Relaxed structures: CdPo

One point defect at a time was put into CdPo: Po-on-Cd antisite; Cd-on-Po antisite; Cd interstitial. The perfect cell has 32 atoms. In each cell the atoms and the lattice relaxed.

CdPo (F-43m), relaxed in r2SCAN+rVV10:
{"group": "F-43m", "cell": {"a": 6.707}, "sites": [["Cd", "4a", 0, 0, 0], ["Po", "4d", 0.25, 0.25, 0.75]]}

A neutral Po-on-Cd antisite in CdPo (F-43m), 32-atom cell, relaxed in r2SCAN:
{"group": "I-43m", "cell": {"a": 13.614}, "sites": [["Cd", "6b", 0, 0, 0.5], ["Cd", "24g", 0.0011, 0.2541, 0.7459], ["Po", "2a", 0, 0, 0], ["Po", "8c", 0.1362, 0.1362, 0.1362], ["Po", "24g", 0.1236, 0.1236, 0.626]]}

A neutral Po-on-Cd antisite in CdPo (F-43m), 32-atom cell, relaxed in PBEsol:
{"group": "I-43m", "cell": {"a": 13.479}, "sites": [["Cd", "6b", 0, 0, 0.5], ["Cd", "24g", 0.0017, 0.2539, 0.7461], ["Po", "2a", 0, 0, 0], ["Po", "8c", 0.1358, 0.1358, 0.1358], ["Po", "24g", 0.124, 0.124, 0.6256]]}

A neutral Po-on-Cd antisite in CdPo (F-43m), 32-atom cell, relaxed in r2SCAN+rVV10:
{"group": "I-43m", "cell": {"a": 13.519}, "sites": [["Cd", "6b", 0, 0, 0.5], ["Cd", "24g", 0.0013, 0.2543, 0.7457], ["Po", "2a", 0, 0, 0], ["Po", "8c", 0.1366, 0.1366, 0.1366], ["Po", "24g", 0.1236, 0.1236, 0.6261]]}

A neutral Cd-on-Po antisite in CdPo (F-43m), 32-atom cell, spin-polarized, relaxed in r2SCAN:
{"group": "I-43m", "cell": {"a": 13.509}, "sites": [["Cd", "2a", 0, 0, 0], ["Cd", "8c", 0.1241, 0.1241, 0.8759], ["Cd", "24g", 0.1244, 0.3747, 0.6253], ["Po", "6b", 0, 0, 0.5], ["Po", "24g", 0.0008, 0.2491, 0.2491]]}

A neutral Cd-on-Po antisite in CdPo (F-43m), 32-atom cell, spin-polarized, relaxed in PBEsol:
{"group": "I-43m", "cell": {"a": 13.374}, "sites": [["Cd", "2a", 0, 0, 0], ["Cd", "8c", 0.1241, 0.1241, 0.8759], ["Cd", "24g", 0.1246, 0.3747, 0.6253], ["Po", "6b", 0, 0, 0.5], ["Po", "24g", 0.0008, 0.2491, 0.2491]]}

A neutral Cd-on-Po antisite in CdPo (F-43m), 32-atom cell, spin-polarized, relaxed in r2SCAN+rVV10:
{"group": "I-43m", "cell": {"a": 13.409}, "sites": [["Cd", "2a", 0, 0, 0], ["Cd", "8c", 0.1232, 0.1232, 0.8768], ["Cd", "24g", 0.1245, 0.3745, 0.6255], ["Po", "6b", 0, 0, 0.5], ["Po", "24g", 0.0007, 0.2489, 0.2489]]}

A neutral Cd interstitial in CdPo (F-43m), 32-atom cell, relaxed in r2SCAN:
{"group": "I-43m", "cell": {"a": 13.61}, "sites": [["Cd", "2a", 0, 0, 0], ["Cd", "8c", 0.2427, 0.2427, 0.2427], ["Cd", "12d", 0, 0.25, 0.5], ["Cd", "12e", 0, 0, 0.2506], ["Po", "8c", 0.132, 0.132, 0.868], ["Po", "24g", 0.1233, 0.1233, 0.3757]]}

A neutral Cd interstitial in CdPo (F-43m), 32-atom cell, relaxed in PBEsol:
{"group": "I-43m", "cell": {"a": 13.469}, "sites": [["Cd", "2a", 0, 0, 0], ["Cd", "8c", 0.2423, 0.2423, 0.2423], ["Cd", "12d", 0, 0.25, 0.5], ["Cd", "12e", 0, 0, 0.2499], ["Po", "8c", 0.132, 0.132, 0.868], ["Po", "24g", 0.1234, 0.1234, 0.3757]]}

A neutral Cd interstitial in CdPo (F-43m), 32-atom cell, relaxed in r2SCAN+rVV10:
{"group": "I-43m", "cell": {"a": 13.501}, "sites": [["Cd", "2a", 0, 0, 0], ["Cd", "8c", 0.2412, 0.2412, 0.2412], ["Cd", "12d", 0, 0.25, 0.5], ["Cd", "12e", 0, 0, 0.248], ["Po", "8c", 0.1336, 0.1336, 0.8664], ["Po", "24g", 0.1227, 0.1227, 0.3754]]}
